Trigonal AlBCO from first principles

The starting structure is that of BN (P6_3mc), with N replaced by equal parts of C and O and half of the B replaced by Al in one ordered arrangement.

How was it computed?
The geometry is from rev-vdW-DF2 (VASP, 520 eV cutoff) under symmetry constraints. Single-point runs followed with the hybrid PBE0@PBE (GPAW) and r2SCAN (GPAW).

Computing times, on virtual CPUs of a shared server
Method | k-points | One run
rev-vdW-DF2 (VASP) | 12×12×5 | not given
r2SCAN (GPAW) | 12×12×5 | 87 s on 2 CPUs
PBE0@PBE (GPAW) | 7×7×3 | 74 s on 2 CPUs
HSE06 (VASP) | 7×7×3 | not given
One run is the wall time to compute the 4-atom cell from scratch, at fixed geometry with those k-points, plus any analysis of its bands, orbitals and charges, which differs between methods.

The PBE0@PBE k-mesh misses a band edge, which was reached by a step of 0.65 eV along the rev-vdW-DF2 bands. The formation energy's elemental references include diamond-cubic C.

Where are the atoms?
data_AlBCO
_symmetry_space_group_name_H-M 'P3m1'
_symmetry_Int_Tables_number 156
_cell_length_a 2.841
_cell_length_b 2.841
_cell_length_c 5.629
_cell_angle_alpha 90
_cell_angle_beta 90
_cell_angle_gamma 120
loop_
_atom_site_label
_atom_site_fract_x
_atom_site_fract_y
_atom_site_fract_z
B1 0.3333 0.6667 0.0907
C1 0 0 0.1098
O1 0.3333 0.6667 0.5856
Al1 0 0 0.4639

What is known of its stability?
At 0 K, rev-vdW-DF2 finds no imaginary vibration at the zone centre.

What does the calculation predict?
Property | Method and value
Band gap (eV) | rev-vdW-DF2 gives 1.29, PBE0@PBE gives 3.00, r2SCAN gives 1.64
Formation energy (eV/atom) | rev-vdW-DF2 gives −1.225
Volume per atom (Å³) | rev-vdW-DF2 gives 9.84
Bulk modulus (GPa) | rev-vdW-DF2 gives 98
Harmonic-mean electron mass (m_e) | rev-vdW-DF2 gives 0.511
Shear modulus (GPa) | rev-vdW-DF2 gives 65

In rev-vdW-DF2 the gap is indirect; the valence edge is mainly C p and B p.